Relaxed structures: Cs5CuBi2

Films of Cs5CuBi2 with (11-20) faces were cut to different thicknesses. Each has the bulk's composition, and bare surfaces. Indices refer to the conventional cell of the ordered crystal (R-3m). The in-plane lattice was held at the bulk's, and all atoms relaxed.

Cs5CuBi2 (R-3m), relaxed in r2SCAN+rVV10:
{"group": "R-3m", "cell": {"a": 6.471, "c": 29.751}, "sites": [["Bi", "6c", 0, 0, 0.4142], ["Cs", "3a", 0, 0, 0], ["Cs", "6c", 0, 0, 0.1433], ["Cs", "6c", 0, 0, 0.2842], ["Cu", "3b", 0, 0, 0.5]]}

The (11-20) surface of Cs5CuBi2 (R-3m), 6.4 Å film, relaxed in HSE06:
16
Lattice="10.8321 -0.0038 0 -4.0192 10.704 0 0 0 16.2202" pbc="T T F"
Cs 0.537 1.993 6.1
Cs 4.97 2.946 6.146
Cs 1.843 7.755 6.146
Cs 6.276 8.707 6.1
Cs -2.01 5.352 6.41
Bi 7.897 0.679 7.447
Bi -1.084 10.022 7.447
Cu 5.416 -0.002 7.713
Cu 3.406 5.35 8.507
Bi 0.926 4.67 8.773
Bi 5.887 6.031 8.773
Cs 0 0 9.81
Cs 3.853 2.403 10.074
Cs 8.286 3.355 10.12
Cs -1.473 7.345 10.12
Cs 2.96 8.298 10.074

The (11-20) surface of Cs5CuBi2 (R-3m), 6.4 Å film, relaxed in PBEsol:
16
Lattice="10.5776 -0.0002 0 -3.9213 10.4433 0 0 0 16.2202" pbc="T T F"
Cs 0.516 1.939 6.087
Cs 6.141 8.504 6.087
Cs 4.796 2.904 6.193
Cs 1.86 7.539 6.193
Cs -1.961 5.222 6.43
Bi 7.722 0.717 7.434
Bi -1.066 9.726 7.434
Cu 5.289 0 7.709
Cu 3.328 5.222 8.511
Bi 0.895 4.504 8.786
Bi 5.762 5.939 8.786
Cs 0 0 9.79
Cs 3.821 2.318 10.028
Cs 2.835 8.125 10.028
Cs 8.101 3.282 10.133
Cs -1.445 7.161 10.133

The (11-20) surface of Cs5CuBi2 (R-3m), 6.4 Å film, relaxed in r2SCAN:
16
Lattice="10.7435 -0.0148 0 -3.9972 10.6455 0 0 0 16.2202" pbc="T T F"
Cs 0.516 1.973 6.066
Cs 6.23 8.657 6.066
Cs 4.842 2.945 6.164
Cs 1.904 7.685 6.164
Cs -1.999 5.323 6.424
Bi 7.819 0.716 7.42
Bi -1.073 9.915 7.42
Cu 5.372 -0.007 7.673
Cu 3.373 5.315 8.548
Bi 0.926 4.592 8.8
Bi 5.82 6.038 8.8
Cs 0 0 9.796
Cs 3.902 2.363 10.056
Cs 2.844 8.268 10.056
Cs 8.229 3.335 10.154
Cs -1.482 7.296 10.154

The (11-20) surface of Cs5CuBi2 (R-3m), 9.7 Å film, relaxed in HSE06:
24
Lattice="10.8321 -0.0038 0 -4.0192 10.704 0 0 0 19.4404" pbc="T T F"
Cs 0.54 2.09 5.965
Cs 6.273 8.61 5.965
Cs 4.905 3.181 6.067
Cs 1.908 7.519 6.067
Bi 7.887 0.791 6.539
Bi -1.075 9.909 6.539
Cu 5.416 -0.002 6.657
Cs -2.01 5.352 6.952
Cs 0 0 9.72
Cs 3.852 1.59 9.72
Cs 7.965 2.816 9.72
Bi 0.93 4.484 9.72
Cu 3.406 5.35 9.72
Bi 5.883 6.216 9.72
Cs -1.152 7.884 9.72
Cs 2.961 9.11 9.72
Cs -2.01 5.352 12.489
Cu 5.416 -0.002 12.783
Bi 7.887 0.791 12.902
Bi -1.075 9.909 12.902
Cs 4.905 3.181 13.373
Cs 1.908 7.519 13.373
Cs 0.54 2.09 13.475
Cs 6.273 8.61 13.475

The (11-20) surface of Cs5CuBi2 (R-3m), 9.7 Å film, relaxed in PBEsol:
24
Lattice="10.5776 -0.0002 0 -3.9213 10.4433 0 0 0 19.4404" pbc="T T F"
Cs 0.559 2.06 6.011
Cs 6.097 8.383 6.011
Cs 4.73 3.182 6.293
Cs 1.926 7.261 6.293
Bi 7.711 0.827 6.604
Bi -1.055 9.617 6.604
Cu 5.289 0 6.737
Cs -1.961 5.222 6.919
Cs 0 0 9.72
Cs 3.808 1.488 9.72
Cs 7.826 2.818 9.72
Bi 0.914 4.329 9.72
Cu 3.328 5.222 9.72
Bi 5.742 6.114 9.72
Cs -1.17 7.625 9.72
Cs 2.848 8.955 9.72
Cs -1.961 5.222 12.521
Cu 5.289 0 12.704
Bi 7.711 0.827 12.837
Bi -1.055 9.617 12.837
Cs 4.73 3.182 13.147
Cs 1.926 7.261 13.147
Cs 0.559 2.06 13.43
Cs 6.097 8.383 13.43

The (11-20) surface of Cs5CuBi2 (R-3m), 9.7 Å film, relaxed in r2SCAN:
24
Lattice="10.7435 -0.0148 0 -3.9972 10.6455 0 0 0 19.4404" pbc="T T F"
Cs 0.545 2.094 5.957
Cs 6.202 8.537 5.957
Cs 4.766 3.175 6.178
Cs 1.98 7.456 6.178
Bi 7.812 0.81 6.547
Bi -1.065 9.821 6.547
Cu 5.372 -0.007 6.679
Cs -1.999 5.323 6.903
Cs 0 0 9.72
Cs 3.891 1.549 9.72
Cs 7.933 2.838 9.72
Bi 0.942 4.424 9.72
Cu 3.373 5.315 9.72
Bi 5.805 6.206 9.72
Cs -1.187 7.792 9.72
Cs 2.856 9.082 9.72
Cs -1.999 5.323 12.538
Cu 5.372 -0.007 12.761
Bi 7.812 0.81 12.893
Bi -1.065 9.821 12.893
Cs 4.766 3.175 13.263
Cs 1.98 7.456 13.263
Cs 0.545 2.094 13.483
Cs 6.202 8.537 13.483

The (11-20) surface of Cs5CuBi2 (R-3m), 12.9 Å film, relaxed in HSE06:
32
Lattice="10.8321 -0.0038 0 -4.0192 10.704 0 0 0 22.6605" pbc="T T F"
Cs 0.617 2.054 5.798
Cs 6.196 8.647 5.798
Cs 4.81 3.337 6.414
Cs 2.003 7.363 6.414
Cu 5.416 -0.002 6.748
Cs -2.01 5.352 6.731
Bi 7.861 0.917 6.802
Bi -1.048 9.783 6.802
Bi 1.016 4.344 9.197
Bi 5.797 6.356 9.197
Cs 0 0 9.272
Cu 3.406 5.35 9.321
Cs 3.9 1.389 9.868
Cs 2.913 9.312 9.868
Cs 8.103 3.09 9.979
Cs -1.29 7.61 9.979
Cs 0.719 2.258 12.682
Cs 6.094 8.442 12.682
Cs 4.922 3.96 12.792
Cs 1.891 6.741 12.792
Cu 5.416 -0.002 13.34
Cs -2.01 5.352 13.389
Bi 7.807 1.004 13.464
Bi -0.994 9.696 13.464
Cs 0 0 15.929
Bi 0.961 4.431 15.858
Cu 3.406 5.35 15.913
Bi 5.851 6.269 15.858
Cs 4.013 2.011 16.247
Cs 2.8 8.689 16.247
Cs 8.206 3.295 16.863
Cs -1.393 7.406 16.863

The (11-20) surface of Cs5CuBi2 (R-3m), 12.9 Å film, relaxed in PBEsol:
32
Lattice="10.5776 -0.0002 0 -3.9213 10.4433 0 0 0 22.6605" pbc="T T F"
Cs 0.598 2.017 5.901
Cs 6.058 8.426 5.901
Cs 4.638 3.244 6.544
Cs 2.018 7.199 6.544
Cs -1.961 5.222 6.805
Cu 5.289 0 6.929
Bi 7.695 0.914 6.901
Bi -1.038 9.529 6.901
Bi 0.981 4.216 9.244
Bi 5.676 6.227 9.244
Cs 0 0 9.348
Cu 3.328 5.222 9.385
Cs 3.824 1.344 9.936
Cs 2.832 9.099 9.936
Cs 7.913 3.034 10.024
Cs -1.257 7.409 10.024
Cs 0.704 2.187 12.637
Cs 5.952 8.256 12.637
Cs 4.793 3.878 12.724
Cs 1.864 6.566 12.724
Cu 5.289 0 13.276
Cs -1.961 5.222 13.313
Bi 7.636 1.005 13.417
Bi -0.98 9.438 13.417
Cu 3.328 5.222 15.731
Bi 0.922 4.308 15.759
Bi 5.734 6.135 15.759
Cs 0 0 15.855
Cs 3.979 1.977 16.116
Cs 2.678 8.466 16.116
Cs 8.019 3.205 16.76
Cs -1.363 7.238 16.76

The (11-20) surface of Cs5CuBi2 (R-3m), 12.9 Å film, relaxed in r2SCAN:
32
Lattice="10.7435 -0.0148 0 -3.9972 10.6455 0 0 0 22.6605" pbc="T T F"
Cs 0.587 2.051 5.813
Cs 6.159 8.579 5.813
Cs 4.677 3.275 6.449
Cs 2.069 7.356 6.449
Cs -1.999 5.323 6.744
Cu 5.372 -0.007 6.835
Bi 7.791 0.906 6.818
Bi -1.045 9.725 6.818
Bi 1.011 4.31 9.217
Bi 5.735 6.321 9.217
Cs 0 0 9.318
Cu 3.373 5.315 9.356
Cs 3.909 1.381 9.903
Cs 2.837 9.25 9.903
Cs 8.03 3.073 9.99
Cs -1.284 7.558 9.99
Cs 0.714 2.235 12.671
Cs 6.032 8.395 12.671
Cs 4.836 3.927 12.757
Cs 1.911 6.703 12.757
Cu 5.372 -0.007 13.305
Cs -1.999 5.323 13.342
Bi 7.734 0.998 13.443
Bi -0.987 9.633 13.443
Bi 0.954 4.402 15.843
Cu 3.373 5.315 15.825
Bi 5.793 6.229 15.843
Cs 0 0 15.916
Cs 4.068 2.033 16.212
Cs 2.678 8.598 16.212
Cs 8.158 3.257 16.848
Cs -1.412 7.374 16.848

The (11-20) surface of Cs5CuBi2 (R-3m), 16.1 Å film, relaxed in HSE06:
40
Lattice="10.8321 -0.0038 0 -4.0192 10.704 0 0 0 25.8807" pbc="T T F"
Cs 0.597 2.057 5.807
Cs 6.216 8.643 5.807
Cs 4.834 3.305 6.298
Cs 1.978 7.395 6.298
Cu 5.416 -0.002 6.592
Bi 7.871 0.878 6.611
Bi -1.058 9.822 6.611
Cs -2.01 5.352 6.694
Cs 0 0 9.409
Bi 0.987 4.398 9.389
Cu 3.406 5.35 9.433
Bi 5.826 6.303 9.389
Cs 3.933 1.455 9.743
Cs 8.084 3.02 9.746
Cs -1.271 7.681 9.746
Cs 2.88 9.245 9.743
Cu 5.416 -0.002 12.94
Bi 7.835 0.93 12.94
Cs 0.711 2.247 12.94
Cs 4.877 3.9 12.94
Cs -2.01 5.352 12.94
Cs 1.936 6.8 12.94
Cs 6.102 8.454 12.94
Bi -1.022 9.77 12.94
Cs 3.933 1.455 16.138
Cs 8.084 3.02 16.135
Cs -1.271 7.681 16.135
Cs 2.88 9.245 16.138
Cu 3.406 5.35 16.448
Cs 0 0 16.472
Bi 0.987 4.398 16.491
Bi 5.826 6.303 16.491
Cs -2.01 5.352 19.187
Cu 5.416 -0.002 19.288
Bi 7.871 0.878 19.27
Bi -1.058 9.822 19.27
Cs 4.834 3.305 19.582
Cs 1.978 7.395 19.582
Cs 0.597 2.057 20.074
Cs 6.216 8.643 20.074

The (11-20) surface of Cs5CuBi2 (R-3m), 16.1 Å film, relaxed in PBEsol:
40
Lattice="10.5776 -0.0002 0 -3.9213 10.4433 0 0 0 25.8807" pbc="T T F"
Cs 0.59 2.031 5.951
Cs 6.066 8.413 5.951
Cs 4.674 3.232 6.471
Cs 1.982 7.211 6.471
Cu 5.289 0 6.8
Bi 7.703 0.878 6.751
Cs -1.961 5.222 6.804
Bi -1.047 9.565 6.751
Cs 0 0 9.519
Bi 0.954 4.267 9.464
Cu 3.328 5.222 9.531
Bi 5.702 6.177 9.464
Cs 3.876 1.429 9.832
Cs 7.895 2.97 9.825
Cs -1.239 7.473 9.825
Cs 2.78 9.014 9.832
Cu 5.289 0 12.94
Bi 7.672 0.909 12.94
Cs 0.697 2.218 12.94
Cs 4.747 3.798 12.94
Cs -1.961 5.222 12.94
Cs 1.909 6.645 12.94
Cs 5.959 8.225 12.94
Bi -1.016 9.534 12.94
Cs 3.876 1.429 16.049
Cs 2.78 9.014 16.049
Cs 7.895 2.97 16.056
Cs -1.239 7.473 16.056
Cu 3.328 5.222 16.35
Cs 0 0 16.362
Bi 0.954 4.267 16.417
Bi 5.702 6.177 16.417
Cu 5.289 0 19.081
Bi 7.703 0.878 19.129
Cs -1.961 5.222 19.077
Bi -1.047 9.565 19.129
Cs 4.674 3.232 19.409
Cs 1.982 7.211 19.409
Cs 0.59 2.031 19.93
Cs 6.066 8.413 19.93

The (11-20) surface of Cs5CuBi2 (R-3m), 16.1 Å film, relaxed in r2SCAN:
40
Lattice="10.7435 -0.0148 0 -3.9972 10.6455 0 0 0 25.8807" pbc="T T F"
Cs 0.579 2.064 5.833
Cs 6.168 8.567 5.833
Cs 4.711 3.252 6.325
Cs 2.035 7.378 6.325
Bi 7.8 0.867 6.634
Bi -1.054 9.764 6.634
Cu 5.372 -0.007 6.678
Cs -1.999 5.323 6.707
Bi 0.984 4.362 9.409
Bi 5.762 6.269 9.409
Cs 0 0 9.461
Cu 3.373 5.315 9.469
Cs 3.969 1.472 9.768
Cs 8.018 3.007 9.76
Cs -1.272 7.624 9.76
Cs 2.778 9.158 9.768
Cu 5.372 -0.007 12.94
Bi 7.769 0.907 12.94
Cs 0.706 2.255 12.94
Cs 4.778 3.853 12.94
Cs -1.999 5.323 12.94
Cs 1.968 6.778 12.94
Cs 6.04 8.376 12.94
Bi -1.023 9.723 12.94
Cs 3.969 1.472 16.112
Cs 8.018 3.007 16.121
Cs -1.272 7.624 16.121
Cs 2.778 9.158 16.112
Cs 0 0 16.419
Cu 3.373 5.315 16.412
Bi 0.984 4.362 16.472
Bi 5.762 6.269 16.472
Cu 5.372 -0.007 19.203
Bi 7.8 0.867 19.247
Cs -1.999 5.323 19.173
Bi -1.054 9.764 19.247
Cs 4.711 3.252 19.556
Cs 2.035 7.378 19.556
Cs 0.579 2.064 20.048
Cs 6.168 8.567 20.048

The (11-20) surface of Cs5CuBi2 (R-3m), 16.1 Å film, relaxed in r2SCAN+rVV10:
40
Lattice="10.5966 -0.0122 0 -3.9402 10.4937 0 0 0 25.8807" pbc="T T F"
Cs 0.597 2.049 5.909
Cs 6.06 8.432 5.909
Cs 4.618 3.246 6.423
Cs 2.038 7.236 6.423
Cu 5.298 -0.006 6.74
Bi 7.704 0.891 6.711
Bi -1.047 9.59 6.711
Cs -1.97 5.247 6.765
Cs 0 0 9.538
Bi 0.963 4.272 9.458
Cu 3.328 5.241 9.539
Bi 5.694 6.21 9.458
Cs 3.941 1.454 9.808
Cs 7.898 2.984 9.81
Cs -1.242 7.498 9.81
Cs 2.716 9.028 9.808
Cu 5.298 -0.006 12.94
Bi 7.684 0.895 12.94
Cs 0.708 2.244 12.94
Cs 4.698 3.794 12.94
Cs -1.97 5.247 12.94
Cs 1.959 6.688 12.94
Cs 5.948 8.238 12.94
Bi -1.028 9.586 12.94
Cs 3.941 1.454 16.072
Cs 7.898 2.984 16.07
Cs -1.242 7.498 16.07
Cs 2.716 9.028 16.072
Cs 0 0 16.343
Cu 3.328 5.241 16.342
Bi 0.963 4.272 16.422
Bi 5.694 6.21 16.422
Cu 5.298 -0.006 19.14
Cs -1.97 5.247 19.115
Bi 7.704 0.891 19.17
Bi -1.047 9.59 19.17
Cs 4.618 3.246 19.458
Cs 2.038 7.236 19.458
Cs 0.597 2.049 19.971
Cs 6.06 8.432 19.971
